Relaxed structures: PdSi

The crystal structure of PdSi was changed from Pnma to zinc blende or I4/mcm. The composition was held, and the atoms and the lattice relaxed within each structure's symmetry.

PdSi (F-43m), unstable to distortion according to a learned potential, relaxed in PBEsol (GPAW):
{"group": "F-43m", "cell": {"a": 5.387}, "sites": [["Pd", "4a", 0, 0, 0], ["Si", "4d", 0.25, 0.25, 0.75]]}

PdSi (I4/mcm), relaxed in PBEsol (GPAW):
{"group": "I4/mcm", "cell": {"a": 8.202, "c": 4.596}, "sites": [["Pd", "8h", 0.1791, 0.3209, 0], ["Si", "8h", 0.1113, 0.3887, 0.5]]}
